Crystal record: IrCuAl (Fmmm)

This crystal was modelled from CoCuAl (Fmmm; itself made from Al2Cu by substitution) by replacing Co by Ir.

We optimised the atoms and lattice with plane-wave PBEsol in VASP, keeping the symmetry.

Computing times, on virtual CPUs of a shared server
Method | k-points | One run
PBEsol (VASP) | 10×10×10 | 2.6 min on 2 CPUs
r2SCAN (VASP) | 10×10×10 | 9.9 min on 4 CPUs
One run is the wall time to compute the 6-atom cell from scratch, at fixed geometry with those k-points, plus any analysis of its bands, orbitals and charges, which differs between methods.

A machine-learned potential finds that this structure, once disturbed, distorts and gains at least 341 meV per atom. The density of states is a broadened average over interpolated bands, and can be 20% or more from the value at the Fermi level itself.

data_IrCuAl
_symmetry_space_group_name_H-M 'Fmmm'
_symmetry_Int_Tables_number 69
_cell_length_a 4.739
_cell_length_b 7.41
_cell_length_c 9.294
_cell_angle_alpha 90
_cell_angle_beta 90
_cell_angle_gamma 90
loop_
_atom_site_label
_atom_site_fract_x
_atom_site_fract_y
_atom_site_fract_z
Al1 0 0 0.3638
Ir1 0 0.1743 0
Cu1 0.25 0.25 0.25

Property | PBEsol
Formation energy (eV/atom) | −0.073
Volume per atom (Å³) | 13.60
Density of states at E_F (states/eV per atom) | 0.43

It has no band gap in PBEsol, and the states at the Fermi level are mainly Ir d. The machine-learned potential MACE-MPA-0 has no result, as it relaxes the parent to another structure.